Crystal record: Nb2SiP (P-6m2)

This crystal was derived from Nb2AsP (P-6m2; itself made from TaP by substitution) by replacing As by Si.

How was it computed?
The geometry is from PBEsol (420 eV cutoff) under symmetry constraints. Values from the machine-learned potential PET-OMat-S follow a separate relaxation.

Computing times, on virtual CPUs of a shared Intel Xeon (Granite Rapids) server
Method | k-points | One run
PBEsol | 13×13×6 | 36 s on 1 CPU
r2SCAN | 13×13×6 | 74 s on 1 CPU
PET-OMat-S | n/a | under 1 s on 1 CPU
One run is the wall time to compute the 4-atom cell from scratch, at fixed geometry with those k-points, plus any analysis of its bands, orbitals and charges, which differs between methods.

The formation energy's elemental references include orthorhombic P. The plasma energy is the unscreened one, from the bands' slopes on the Fermi surface, which was sampled on a fine grid of its own, and not on the k-mesh. It is not the plasmon's energy, which is shifted by transitions between bands. Among metals that have been measured, Drude fits to optical data mostly come within 10% of such values for simple and noble metals. They are up to about 40% lower for transition metals and their compounds, and lower still for strongly correlated ones. The mean over directions is a root mean square. The product ρλ of resistivity and mean free path follows from the Fermi surface alone, which was sampled on a fine grid of its own, and not on the k-mesh. It assumes one mean free path λ for all electrons, and gives neither ρ nor λ by itself. The smaller it is, the less resistivity a thin film's or wire's surfaces add. As a guide to real films it is rough: among metals that have been measured, fits to resistivity against thickness match it for some, and are larger for most, at times tenfold. The mean over directions is a harmonic one.

Where are the atoms?
data_Nb2SiP
_symmetry_space_group_name_H-M 'P-6m2'
_symmetry_Int_Tables_number 187
_cell_length_a 3.169
_cell_length_b 3.169
_cell_length_c 7.256
_cell_angle_alpha 90
_cell_angle_beta 90
_cell_angle_gamma 120
loop_
_atom_site_label
_atom_site_fract_x
_atom_site_fract_y
_atom_site_fract_z
P1 0 0 0.5
Si1 0 0 0
Nb1 0.6667 0.3333 0.2653

What does the calculation predict?
Property | PBEsol | PET-OMat-S
Formation energy (eV/atom) | −0.710 | −0.625
Volume per atom (Å³) | 15.78 | 16.35
Drude plasma energy (mean over directions), in eV | 3.97 | n/a
Resistivity times mean free path, ρλ (mean over directions), in 10⁻¹⁶ Ω m² | 14.3 | n/a

It has no band gap in PBEsol, and the states at the Fermi level are mainly Nb d.

What is known of its stability?
At 0 K, PET-OMat-S finds no imaginary vibration in a supercell of 64 atoms.